Crystal record: RbScTe2 (P-3m1)

This crystal was built from NaScTe2 (P-3m1) by replacing Na by Rb.

Method
VASP relaxed the cell in r2SCAN, with PBE PAW potentials (Sc_sv, Rb_sv, Te), a 450 eV cutoff, Gaussian smearing of 0.02 eV. That geometry also served for the hybrid HSE06 (VASP).

Computing times, on virtual CPUs of a shared Intel Xeon server
Method | k-points | One run
r2SCAN (VASP) | 7×7×4 | not given
TASK (GPAW) | 7×7×4 | 53 s on 2 CPUs
MS2 (GPAW) | 7×7×4 | 2 min on 2 CPUs
HSE12s (VASP) | 4×4×2 | not given
HSE06 (VASP) | 4×4×2 | not given
One run is the wall time to compute the 4-atom cell from scratch, at fixed geometry with those k-points, plus any analysis of its bands, orbitals and charges, which differs between methods.

Spin-orbit coupling is left out of the gap, though the crystal holds Te. A mobility here is the drift mobility that phonons alone allow, with no impurities, defects or alloy disorder; a Hall mobility can be 0.6 to 2 times that. It is from the Boltzmann equation at the r2SCAN geometry, with bands fitted to a separate HSE06 run and spin–orbit coupling added. The phonons and couplings are PBEsol's, as the program for them takes no meta-GGA. The phonons are adjusted to match the speeds of sound and zone-centre vibrations of r2SCAN (VASP), and PBEsol's permittivity is lowered by a rule tuned to measured ones. In tests with r2SCAN the mobility was 0.7 to 1.2 times the highest measured one for the purest crystals (Si, Ge, GaAs and InP). Across 33 crystals this ratio was typically 1.3, as it was with PBEsol, and between 0.8 and 5 in four cases out of five. A change of under about 10% can be numerical.

Properties
Band gap (eV): r2SCAN gives 1.22, HSE06 gives 1.70
Formation energy (eV/atom): r2SCAN gives −1.467
Volume per atom (Å³): r2SCAN gives 34.67
Electron mobility at 300 K (mean over directions), in cm²/(V s): r2SCAN gives 19.3

In r2SCAN the gap is indirect; the valence edge is mainly Te p; the conduction edge is mainly Sc d. All-electron PBEsol+SOC in the program Elk disagrees on the band gap, giving 0.54 eV. Local-orbital LDA in the program SIESTA disagrees on the band gap, giving 0.63 eV.

Stability
At 0 K, r2SCAN finds no imaginary vibration at the zone centre.

Structure
The crystal is trigonal (P-3m1). Its primitive cell in JSON:
{"lattice_angstrom": [[4.3189, 0.0, 0.0], [-2.1595, 3.7403, 0.0], [0.0, 0.0, 8.5852]], "species": ["Rb", "Sc", "Te", "Te"], "fractional": [[0.0, 0.0, 0.0], [0.0, 0.0, 0.5], [0.3333, 0.6667, 0.3111], [0.6667, 0.3333, 0.6889]]}